Crystal record: La6MoSe12 (R-3)

This crystal was derived from La6MoO12 (R-3) by replacing O by Se.

Method
We optimised the atoms and lattice with plane-wave HSE06 in our DFT code, keeping the symmetry. For comparison we relaxed it with r2SCAN (our DFT code) and the machine-learned potential PET-OMAD-S.

Computing times, on virtual CPUs of a shared AMD EPYC server
Method | k-points | One run
HSE06 (our DFT code) | 3×3×3 | 68 s on 6 CPUs
HSE06 (VASP) | 2×2×2 | not given
r2SCAN (our DFT code) | 3×3×3 | 62 s on 2 CPUs
M06-SX (VASP) | 2×2×2 | not given
PET-OMAD-S | n/a | under 1 s on 1 CPU
PBEsol+DMFT (w2dynamics) | 4×4×4 | not given
One run is the wall time to compute the 19-atom cell from scratch, at fixed geometry with those k-points, plus any analysis of its bands, orbitals and charges, which differs between methods. Semilocal runs correct the energies, forces and stresses of HSE06 (VASP) for a coarse k-mesh, and a single run's time leaves them out. DMFT's k-points and times are for primitive cells, which can have fewer atoms, and one run covers its bands and all the iterations of its loop.

A machine-learned potential finds that this structure, once disturbed, distorts and gains at least 12 meV per atom. A review of the runs doubts the band gap from PBEsol+DMFT (w2dynamics), as a threshold in the analysis may have set a very small gap to zero, or decided whether a gap counts as direct.

Structure
data_La6MoSe12
_symmetry_space_group_name_H-M 'R-3'
_symmetry_Int_Tables_number 148
_cell_length_a 12.654
_cell_length_b 12.654
_cell_length_c 12.229
_cell_angle_alpha 90
_cell_angle_beta 90
_cell_angle_gamma 120
loop_
_atom_site_label
_atom_site_fract_x
_atom_site_fract_y
_atom_site_fract_z
Se1 0.0351 0.219 0.397
Se2 0.187 0.1296 0.1162
Mo1 0 0 0
La1 0.2819 0.3916 0.0294

La has 7 Se at 2.91 to 3.25 Å; Mo has 6 Se at 2.54 Å.

Properties
Property | Method and value
Band gap (eV) | HSE06 gives 0.53, r2SCAN gives 0.25
Formation energy (eV/atom) | HSE06 gives −1.732, r2SCAN gives −1.806
Volume per atom (Å³) | HSE06 gives 29.75, r2SCAN gives 29.94, PET-OMAD-S gives 28.22
Bulk modulus (GPa) | PET-OMAD-S gives 32
Shear modulus (GPa) | PET-OMAD-S gives 13
Debye temperature from elasticity (K) | PET-OMAD-S gives 162

In HSE06 the gap is indirect; the valence edge is mainly Se p; the conduction edge is mainly Mo d. Dynamical mean-field theory (PBEsol+DMFT in w2dynamics; U = 3.2 eV and J = 0.53 eV on Mo d; a static U of 3 eV on Se p; no 4f states) describes the paramagnet at 600 K. Such results depend on U and J, and some true Mott insulators stay metals. The paramagnet is a semimetal, or has a gap too narrow to survive at this temperature. It has no large unscreened d moment.

Stability
At 0 K, PBEsol in our DFT code finds it unstable, with imaginary vibration at the zone centre (down to 108i cm⁻¹).